Relaxed structures: Sn3Si4Ge7

One point defect at a time was put into Sn3Si4Ge7: Si vacancy (site 1 of 2); Ge vacancy (site 2 of 3). The perfect cell has 28 atoms. Its lattice was held, and the atoms relaxed.

Sn3Si4Ge7 (R3), relaxed in r2SCAN (our DFT code):
{"group": "R3", "cell": {"a": 10.814, "c": 10.018}, "sites": [["Ge", "3a", 0, 0, 0.6001], ["Ge", "9b", 0.0519, 0.7998, 0.2881], ["Ge", "9b", 0.1616, 0.4347, 0.5954], ["Si", "3a", 0, 0, 0.8431], ["Si", "9b", 0.0472, 0.8097, 0.5281], ["Sn", "9b", 0.1431, 0.4259, 0.8572]]}

Sn3Si4Ge7 (R3), relaxed in PBEsol (our DFT code):
{"group": "R3", "cell": {"a": 10.795, "c": 10.0}, "sites": [["Ge", "3a", 0, 0, 0.5997], ["Ge", "9b", 0.0522, 0.7998, 0.2884], ["Ge", "9b", 0.1619, 0.4348, 0.5953], ["Si", "3a", 0, 0, 0.8424], ["Si", "9b", 0.047, 0.8099, 0.5284], ["Sn", "9b", 0.1432, 0.4259, 0.8572]]}

Sn3Si4Ge7 (R3), relaxed in BLYP (VASP):
{"group": "R3", "cell": {"a": 11.191, "c": 10.362}, "sites": [["Ge", "3a", 0, 0, 0.6009], ["Ge", "9b", 0.0515, 0.7995, 0.2879], ["Ge", "9b", 0.1613, 0.4344, 0.5955], ["Si", "3a", 0, 0, 0.8438], ["Si", "9b", 0.0472, 0.8092, 0.5279], ["Sn", "9b", 0.1428, 0.4257, 0.8573]]}

A neutral Si vacancy (site 1 of 2) in Sn3Si4Ge7 (R3), 28-atom cell, spin-polarized, relaxed in r2SCAN (our DFT code):
{"group": "R3", "cell": {"a": 10.814, "c": 20.036}, "sites": [["Ge", "3a", 0, 0, 0.2937], ["Ge", "3a", 0, 0, 0.8005], ["Ge", "9b", 0.052, 0.8525, 0.4629], ["Ge", "9b", 0.0593, 0.8269, 0.9648], ["Ge", "9b", 0.1321, 0.4119, 0.8098], ["Ge", "9b", 0.1344, 0.4151, 0.3125], ["Si", "3a", 0, 0, 0.922], ["Si", "9b", 0.1409, 0.4279, 0.931], ["Si", "9b", 0.1453, 0.4199, 0.4329], ["Sn", "9b", 0.0505, 0.8117, 0.594], ["Sn", "9b", 0.054, 0.8051, 0.0963]]}

A neutral Si vacancy (site 1 of 2) in Sn3Si4Ge7 (R3), 28-atom cell, spin-polarized, relaxed in PBEsol (our DFT code):
{"group": "R3", "cell": {"a": 10.795, "c": 20.0}, "sites": [["Ge", "3a", 0, 0, 0.2947], ["Ge", "3a", 0, 0, 0.8008], ["Ge", "9b", 0.0506, 0.8608, 0.4604], ["Ge", "9b", 0.0587, 0.8265, 0.9652], ["Ge", "9b", 0.1316, 0.4119, 0.81], ["Ge", "9b", 0.1354, 0.4168, 0.3131], ["Si", "3a", 0, 0, 0.922], ["Si", "9b", 0.1399, 0.4276, 0.932], ["Si", "9b", 0.1471, 0.419, 0.4339], ["Sn", "9b", 0.0503, 0.8117, 0.5922], ["Sn", "9b", 0.0535, 0.8023, 0.0969]]}

A neutral Si vacancy (site 1 of 2) in Sn3Si4Ge7 (R3), 28-atom cell, spin-polarized, relaxed in BLYP (VASP):
{"group": "R3", "cell": {"a": 11.191, "c": 20.724}, "sites": [["Ge", "3a", 0, 0, 0.2882], ["Ge", "3a", 0, 0, 0.8013], ["Ge", "9b", 0.0559, 0.8471, 0.4631], ["Ge", "9b", 0.0594, 0.8276, 0.9654], ["Ge", "9b", 0.1318, 0.4131, 0.8094], ["Ge", "9b", 0.135, 0.4165, 0.3129], ["Si", "3a", 0, 0, 0.9223], ["Si", "9b", 0.1383, 0.4254, 0.9308], ["Si", "9b", 0.146, 0.4234, 0.4332], ["Sn", "9b", 0.0508, 0.8106, 0.5943], ["Sn", "9b", 0.0528, 0.8045, 0.0965]]}
